Relaxed structures: CsRbAgSb

One point defect at a time was put into CsRbAgSb: Sb vacancy; Cs vacancy. The perfect cell has 32 atoms. Its lattice was held, and the atoms relaxed.

A neutral Sb vacancy in CsRbAgSb (P21/m), 32-atom cell, spin-polarized, relaxed in r2SCAN:
31
Lattice="-4.6148 6.6493 -7.1555 4.6148 6.6493 7.1555 8.8034 0 -7.2899" pbc="T T T"
Sb 5.225 4.987 -12.486
Rb 4.52 8.363 -10.978
Cs 5.334 4.987 -8.532
Ag 8.545 3.642 -7.261
Ag 8.545 6.332 -7.261
Ag 2.075 6.723 -7.255
Ag -4.568 6.601 -7.105
Cs 5.364 1.689 -6.064
Cs 5.364 8.285 -6.064
Cs -1.209 8.225 -5.97
Sb 2.903 4.987 -5.361
Rb 6.436 4.987 -3.811
Rb 9.134 8.26 -3.823
Rb 2.38 1.665 -3.686
Rb 2.38 8.309 -3.686
Rb 6.469 11.636 -3.633
Rb -0.321 4.987 -3.416
Sb 5.805 1.742 -2.029
Sb 5.805 8.232 -2.029
Sb -0.894 1.646 -1.799
Sb -0.894 8.328 -1.799
Cs 3.267 4.987 -1.252
Cs 3.462 11.636 -1.264
Cs 10.176 4.987 -1.196
Ag 6.71 3.404 -0.105
Ag 6.71 6.57 -0.105
Ag 6.69 9.9 -0.099
Ag 0.046 10.022 0.051
Cs 3.406 8.398 1.185
Sb 7.693 4.987 1.853
Rb 4.472 4.987 3.735

A neutral Sb vacancy in CsRbAgSb (P21/m), 32-atom cell, spin-polarized, relaxed in PBEsol:
31
Lattice="-4.6332 6.5281 -6.9787 4.6332 6.5281 6.9787 8.7513 0 -7.0535" pbc="T T T"
Sb 5.194 4.896 -12.125
Rb 4.388 8.157 -10.581
Cs 5.43 4.896 -8.263
Ag 8.638 3.551 -7.068
Ag 8.638 6.242 -7.068
Ag 2.052 6.613 -7.031
Cs 5.302 1.652 -5.843
Cs -1.336 8.119 -5.822
Cs 5.302 8.14 -5.843
Sb 2.998 4.896 -5.213
Sb 3.08 11.424 -5.125
Rb 6.465 4.896 -3.676
Rb 2.298 1.636 -3.554
Rb 2.298 8.157 -3.554
Rb 9.021 8.163 -3.602
Rb 6.471 11.424 -3.51
Rb -0.257 4.896 -3.432
Sb 5.697 1.704 -1.939
Sb 5.697 8.088 -1.939
Sb -0.973 1.629 -1.774
Sb -0.973 8.163 -1.774
Cs 3.343 4.896 -1.272
Cs 3.473 11.424 -1.22
Cs 10.137 4.896 -1.116
Ag 6.68 3.322 -0.05
Ag 6.68 6.47 -0.05
Ag 6.686 9.707 -0.053
Ag 0.025 9.836 0.038
Ag 0.025 13.013 0.038
Cs 3.297 8.201 1.157
Rb 4.47 4.896 3.607

A neutral Cs vacancy in CsRbAgSb (P21/m), 32-atom cell, spin-polarized, relaxed in r2SCAN:
31
Lattice="-4.6148 6.6493 -7.1555 4.6148 6.6493 7.1555 8.8034 0 -7.2899" pbc="T T T"
Rb 4.533 8.399 -10.759
Sb 1.12 8.272 -9.202
Cs 5.56 4.987 -8.453
Ag 2.11 6.627 -7.312
Ag 8.853 3.4 -7.182
Ag 8.853 6.574 -7.182
Cs 5.353 1.27 -6.302
Cs 5.353 8.704 -6.302
Cs -1.208 8.403 -5.907
Sb 3.064 4.987 -5.406
Sb 9.723 11.636 -5.366
Sb 9.874 4.987 -5.299
Rb 2.424 1.681 -3.766
Rb 2.424 8.293 -3.766
Rb -0.27 4.987 -3.655
Rb 6.509 4.987 -3.673
Rb 9.148 8.225 -3.603
Rb 6.395 11.636 -3.644
Sb 5.735 8.351 -2.047
Sb -0.771 1.801 -1.849
Sb -0.771 8.173 -1.849
Cs 3.346 4.987 -1.338
Cs 3.302 11.636 -1.294
Ag 6.583 3.342 -0.16
Ag 6.583 6.632 -0.16
Ag 6.725 9.996 -0.157
Ag 0.08 0.134 0.103
Ag 0.08 9.84 0.103
Cs 3.407 8.221 1.249
Sb 7.236 4.987 1.853
Rb 3.953 4.987 4.176

A neutral Cs vacancy in CsRbAgSb (P21/m), 32-atom cell, spin-polarized, relaxed in PBEsol:
31
Lattice="-4.6332 6.5281 -6.9787 4.6332 6.5281 6.9787 8.7513 0 -7.0535" pbc="T T T"
Rb 4.432 8.267 -10.413
Cs 5.543 4.896 -8.218
Ag 2.081 6.521 -7.107
Ag 8.798 3.339 -6.95
Ag 8.798 6.453 -6.95
Cs 5.284 1.271 -6.078
Cs 5.284 8.521 -6.078
Cs -1.271 8.25 -5.749
Sb 3.085 4.896 -5.245
Sb 9.737 11.424 -5.195
Sb 9.901 4.896 -5.118
Rb 2.344 1.647 -3.616
Rb -0.235 4.896 -3.59
Rb 6.516 4.896 -3.593
Rb 2.344 8.145 -3.616
Rb 6.437 11.424 -3.538
Rb 9.066 8.053 -3.434
Sb 5.651 1.595 -1.983
Sb 5.651 8.197 -1.983
Sb -0.861 1.775 -1.816
Sb -0.861 8.017 -1.816
Cs 3.393 4.896 -1.287
Cs 3.344 11.424 -1.255
Ag 6.571 3.261 -0.116
Ag 6.571 6.531 -0.116
Ag 6.715 9.799 -0.128
Ag 0.08 0.167 0.106
Ag 0.08 9.625 0.106
Cs 3.363 8.07 1.23
Sb 7.303 4.896 1.845
Rb 4.011 4.896 4.056
